Relaxed structures: GdSb

Films of GdSb with (001) faces were cut to different thicknesses. Each has the bulk's composition, and bare surfaces. The in-plane lattice was held at the bulk's, and all atoms relaxed.

GdSb (Fm-3m), spin-polarized, relaxed in LDA (VASP):
{"group": "Fm-3m", "cell": {"a": 6.119}, "sites": [["Gd", "4a", 0, 0, 0], ["Sb", "4b", 0, 0, 0.5]]}

The (001) surface of GdSb (Fm-3m), 9.2 Å film, spin-polarized, relaxed in LDA (VASP):
6
Lattice="4.327 0 0 0 4.327 0 0 0 19.1192" pbc="T T F"
Sb 0 0 6.429
Gd 2.164 2.164 6.578
Gd 0 0 9.56
Sb 2.164 2.164 9.56
Gd 2.164 2.164 12.541
Sb 0 0 12.69

The (001) surface of GdSb (Fm-3m), 12.2 Å film, spin-polarized, relaxed in LDA (VASP):
8
Lattice="4.327 0 0 0 4.327 0 0 0 22.1788" pbc="T T F"
Sb 0 0 6.401
Gd 2.164 2.164 6.603
Gd 0 0 9.523
Sb 2.164 2.164 9.602
Sb 0 0 12.577
Gd 2.164 2.164 12.655
Gd 0 0 15.576
Sb 2.164 2.164 15.778

The (001) surface of GdSb (Fm-3m), 15.3 Å film, spin-polarized, relaxed in LDA (VASP):
10
Lattice="4.327 0 0 0 4.327 0 0 0 25.2384" pbc="T T F"
Sb 0 0 6.409
Gd 2.164 2.164 6.589
Gd 0 0 9.543
Sb 2.164 2.164 9.578
Sb 0 0 12.619
Gd 2.164 2.164 12.619
Gd 0 0 15.696
Sb 2.164 2.164 15.661
Gd 2.164 2.164 18.65
Sb 0 0 18.829
